Relaxed structures: Sr2CaPt4Ga3

In Sr2CaPt4Ga3, one Pt atom in 12 (site 3 of 3) was replaced by Co, Ni or Au. All runs used one cell of 30 atoms, in which the atoms and the lattice relaxed.

Sr2CaPt4Ga3 (C222), relaxed in PBEsol:
{"group": "C222", "cell": {"a": 6.015, "b": 6.016, "c": 11.314}, "sites": [["Ca", "2a", 0, 0, 0], ["Ga", "2b", 0, 0.5, 0], ["Ga", "4k", 0.25, 0.25, 0.3776], ["Pt", "2c", 0, 0.5, 0.5], ["Pt", "2d", 0, 0, 0.5], ["Pt", "4k", 0.25, 0.25, 0.1552], ["Sr", "4k", 0.25, 0.25, 0.735]]}

Co substituting for Pt (site 3 of 3) in Sr2CaPt4Ga3 (C222), 1 in 12, relaxed in PBEsol:
30
Lattice="4.2164 4.2493 0 -4.2221 8.5044 0 0 0 11.2977" pbc="T T T"
Ca -0.004 8.502 0.016
Pt -2.086 4.338 1.748
Pt -2.138 8.418 1.748
Pt 2.107 4.25 1.801
Sr -0.001 2.126 2.926
Sr 0.035 6.377 2.989
Sr -0.042 10.628 2.989
Ga -2.094 4.254 4.255
Ga 2.107 4.25 4.302
Ga -2.13 8.502 4.255
Pt -2.112 6.378 5.637
Pt -0.004 8.502 5.633
Pt 0.002 0.049 5.692
Pt 2.047 2.116 5.675
Pt -0.004 4.202 5.692
Pt 2.167 6.385 5.675
Ga 0.022 6.371 7.004
Ga -0.029 10.633 7.004
Ga -0.001 2.126 7.239
Sr -2.112 4.287 8.313
Sr 2.107 4.25 8.312
Sr -2.112 8.468 8.313
Pt 0.035 6.399 9.518
Pt -0.043 10.606 9.518
Co -0.001 2.126 9.681
Ga 2.01 2.086 11.167
Ga 2.204 6.415 11.167
Ca 4.173 4.231 11.262
Ca 0.041 4.27 11.262
Ga -2.112 6.378 11.27

Co substituting for Pt (site 3 of 3) in Sr2CaPt4Ga3 (C222), 1 in 12, relaxed in r2SCAN:
30
Lattice="4.4165 4.4516 0 -4.1472 8.636 0 0 0 11.1187" pbc="T T T"
Ca 0.18 8.725 0.022
Pt -2.026 4.454 1.691
Pt -2.032 8.545 1.691
Pt 2.253 4.407 1.925
Sr 0.045 2.181 2.904
Sr 0.194 6.532 2.993
Sr 0.165 10.918 2.993
Ga -2.07 4.341 4.206
Ga -1.988 8.658 4.206
Ga 2.253 4.407 4.419
Pt -2.029 6.499 5.543
Pt 0.18 8.725 5.516
Pt 0.051 0.07 5.621
Pt 2.118 2.168 5.591
Pt 0.038 4.292 5.621
Pt 2.388 6.646 5.591
Ga 0.176 6.536 6.803
Ga 0.183 10.914 6.803
Ga 0.045 2.181 7.115
Sr 2.253 4.407 8.096
Sr -2.076 4.398 8.154
Sr -1.981 8.6 8.154
Pt 0.246 6.583 9.34
Pt 0.113 10.867 9.34
Co 0.045 2.181 9.555
Ga 2.056 2.08 10.921
Ga 2.45 6.734 10.921
Ca 0.215 4.424 11.097
Ca 4.291 4.39 11.097
Ga -2.029 6.499 11.092

Co substituting for Pt (site 3 of 3) in Sr2CaPt4Ga3 (C222), 1 in 12, relaxed in HSE06:
30
Lattice="4.2382 4.3108 0 -4.2545 8.6379 0 0 0 11.4204" pbc="T T T"
Ca -0.011 8.633 0.023
Pt -2.104 4.503 1.813
Pt -2.156 8.451 1.813
Pt 2.116 4.314 1.868
Sr -0.003 2.158 2.949
Sr 0.055 6.485 3.03
Sr -0.077 10.78 3.03
Ga -2.102 4.33 4.329
Ga -2.158 8.624 4.329
Ga 2.116 4.314 4.383
Pt 2.06 2.14 5.728
Pt -2.13 6.477 5.697
Pt 2.172 6.487 5.728
Pt -0.011 8.633 5.707
Pt 0 0.044 5.771
Pt -0.006 4.272 5.771
Ga 0.02 6.472 7.067
Ga -0.041 10.793 7.067
Ga -0.003 2.158 7.289
Sr 2.116 4.314 8.381
Sr -2.129 4.366 8.391
Sr -2.131 8.588 8.391
Pt 0.047 6.495 9.607
Pt -0.069 10.77 9.607
Co -0.003 2.158 9.792
Ga 2.011 2.135 11.201
Ga 2.222 6.492 11.201
Ca 0.028 4.331 11.396
Ca 4.205 4.296 11.396
Ga -2.13 6.477 11.391

Ni substituting for Pt (site 3 of 3) in Sr2CaPt4Ga3 (C222), 1 in 12, relaxed in PBEsol:
30
Lattice="4.2418 4.2195 0 -4.28 8.4771 0 0 0 11.272" pbc="T T T"
Ga -2.146 6.355 0.001
Ca -0.025 8.464 0.006
Pt -2.135 4.232 1.745
Pt 2.115 4.226 1.73
Pt -2.158 8.477 1.745
Sr -0.006 2.116 2.964
Sr -0.018 6.342 2.981
Sr -0.033 10.587 2.981
Ga 2.115 4.226 4.249
Ga -2.132 4.23 4.259
Ga -2.161 8.479 4.259
Pt -2.146 6.355 5.638
Pt -0.025 8.464 5.629
Pt -0.008 0.041 5.652
Pt 2.086 2.117 5.662
Pt -0.005 4.191 5.652
Pt 2.143 6.334 5.662
Ga -0.009 6.332 7.002
Ga -0.042 10.597 7.002
Ga -0.006 2.116 7.154
Sr 2.115 4.226 8.306
Sr -2.137 8.467 8.286
Sr 2.086 8.462 8.286
Pt -0.034 6.341 9.515
Pt -0.017 10.588 9.515
Ni -0.006 2.116 9.575
Ca 0.004 0.033 11.243
Ga 2.104 2.119 11.206
Ca -0.017 4.199 11.243
Ga 2.125 6.333 11.206

Ni substituting for Pt (site 3 of 3) in Sr2CaPt4Ga3 (C222), 1 in 12, relaxed in r2SCAN:
30
Lattice="4.2724 4.2655 0 -4.4423 8.7017 0 0 0 11.1658" pbc="T T T"
Ga -2.249 6.512 0.002
Ca -0.113 8.645 0.001
Pt 2.108 4.294 1.721
Pt -2.216 4.363 1.74
Pt -2.283 8.661 1.74
Sr -0.028 2.161 2.95
Sr -0.075 6.48 2.982
Sr -0.152 10.809 2.982
Ga 2.108 4.294 4.247
Ga -2.203 4.34 4.27
Ga -2.296 8.684 4.27
Pt -0.018 0.057 5.607
Pt 2.086 2.146 5.608
Pt -0.038 4.265 5.607
Pt 2.129 6.441 5.608
Pt -2.249 6.512 5.578
Pt -0.113 8.645 5.57
Ga -0.068 6.462 6.877
Ga -0.159 10.827 6.877
Ga -0.028 2.161 7.073
Sr 2.108 4.294 8.204
Sr 2.03 8.637 8.174
Sr -2.256 8.653 8.174
Pt -0.084 6.478 9.411
Pt -0.142 10.812 9.411
Ni -0.028 2.161 9.509
Ca 0.004 0.02 11.14
Ga 2.106 2.142 11.089
Ca -0.061 4.302 11.14
Ga 2.11 6.446 11.089

Ni substituting for Pt (site 3 of 3) in Sr2CaPt4Ga3 (C222), 1 in 12, relaxed in HSE06:
30
Lattice="4.2668 4.2372 0 -4.4889 8.6973 0 0 0 11.2522" pbc="T T T"
Ga -2.281 6.504 0.001
Ca -0.148 8.623 0
Pt 2.096 4.274 1.725
Pt 2.022 8.575 1.764
Pt -2.318 8.671 1.764
Sr -0.037 2.156 2.989
Sr -0.117 6.462 3.001
Sr -0.179 10.784 3.001
Ga -2.232 4.333 4.306
Ga 2.096 4.274 4.267
Ga -2.33 8.675 4.306
Pt -0.017 0.041 5.638
Pt 2.098 2.14 5.648
Pt -0.057 4.27 5.638
Pt 2.095 6.409 5.648
Pt -2.281 6.504 5.629
Pt -0.148 8.623 5.619
Ga -0.099 6.449 6.943
Ga -0.197 10.797 6.943
Ga -0.037 2.156 7.082
Sr 2.003 8.593 8.241
Sr -2.299 8.653 8.241
Sr 2.096 4.274 8.274
Ni -0.037 2.156 9.521
Pt -0.119 6.452 9.484
Pt -0.178 10.794 9.484
Ca 0.02 0.051 11.221
Ga 2.145 2.144 11.217
Ca -0.094 4.261 11.221
Ga 2.047 6.405 11.217

Au substituting for Pt (site 3 of 3) in Sr2CaPt4Ga3 (C222), 1 in 12, relaxed in PBEsol:
30
Lattice="4.2444 4.2109 0 -4.4507 8.6292 0 0 0 11.2508" pbc="T T T"
Ca 0.012 0.099 0.03
Ca -0.08 4.181 0.03
Ga -2.26 6.455 0.008
Ga 1.923 6.357 0.129
Ga -2.198 10.763 0.129
Pt 1.994 8.529 1.728
Pt -2.269 8.591 1.728
Pt 2.088 4.245 1.784
Sr -0.114 6.412 2.977
Sr -0.161 10.708 2.977
Sr -0.034 2.14 3.085
Ga -2.254 8.566 4.235
Ga 1.979 8.554 4.235
Ga 2.088 4.245 4.331
Pt -0.128 4.373 5.591
Pt 1.964 6.437 5.616
Pt -2.26 6.455 5.646
Pt -4.392 8.536 5.591
Pt -0.137 8.56 5.642
Pt -2.239 10.683 5.616
Ga -0.034 2.14 6.739
Ga -0.134 6.447 7.05
Ga -0.141 10.673 7.05
Sr 2.088 4.245 8.15
Sr 2.008 8.531 8.257
Sr -2.283 8.589 8.257
Au -0.034 2.14 9.307
Pt -0.086 6.362 9.561
Pt -0.189 10.758 9.561
Ca -0.137 8.56 11.219

Au substituting for Pt (site 3 of 3) in Sr2CaPt4Ga3 (C222), 1 in 12, relaxed in r2SCAN:
30
Lattice="4.4483 4.4315 0 -4.227 8.6403 0 0 0 11.1992" pbc="T T T"
Ca 0.069 0.101 0.035
Ca 0.004 4.256 0.035
Ga 2.138 6.502 0.117
Ga -1.843 10.928 0.117
Pt 2.261 4.394 1.705
Pt 2.292 8.64 1.783
Pt -1.997 8.789 1.783
Sr 0.05 6.537 2.991
Sr 0.246 10.892 2.991
Sr 0.037 2.179 3.067
Ga 2.261 4.394 4.233
Ga -2.027 8.692 4.317
Ga 2.322 8.737 4.317
Pt 0.089 4.422 5.559
Pt -2.077 6.499 5.613
Pt 2.226 6.547 5.591
Pt 0.148 8.715 5.641
Pt -1.931 10.882 5.591
Pt 0.206 13.007 5.559
Ga 0.037 2.179 6.692
Ga 0.084 6.54 6.968
Ga 0.211 10.889 6.968
Sr 2.261 4.394 8.171
Sr -2.022 8.686 8.157
Sr 2.317 8.743 8.157
Au 0.037 2.179 9.262
Pt 0.063 6.474 9.51
Pt 0.232 10.955 9.51
Ga -2.077 6.499 11.171
Ca 0.148 8.715 11.177

Au substituting for Pt (site 3 of 3) in Sr2CaPt4Ga3 (C222), 1 in 12, relaxed in HSE06:
30
Lattice="4.2751 4.2271 0 -4.6695 8.8505 0 0 0 11.2331" pbc="T T T"
Ca -0.021 0.155 0.021
Ca -0.111 4.204 0.021
Ga -2.4 6.605 0.018
Ga 1.826 6.452 0.191
Ga -2.352 10.985 0.191
Pt 1.92 8.681 1.709
Pt -2.446 8.756 1.709
Pt 2.072 4.293 1.856
Sr -0.194 6.521 2.984
Sr -0.332 10.916 2.984
Sr -0.066 2.18 3.115
Ga -2.391 8.721 4.236
Ga 1.865 8.716 4.236
Ga 2.072 4.293 4.463
Pt -0.258 4.521 5.578
Pt 1.857 6.593 5.603
Pt -4.543 8.689 5.578
Pt -0.263 8.718 5.646
Pt -2.383 10.844 5.603
Pt -2.4 6.605 5.654
Ga -0.066 2.18 6.526
Ga -0.247 6.595 7.046
Ga -0.279 10.842 7.046
Sr 2.072 4.293 8.051
Sr -2.329 4.43 8.243
Sr -2.472 8.78 8.243
Au -0.066 2.18 9.146
Pt -0.136 6.466 9.57
Pt -0.389 10.971 9.57
Ca -0.263 8.718 11.194
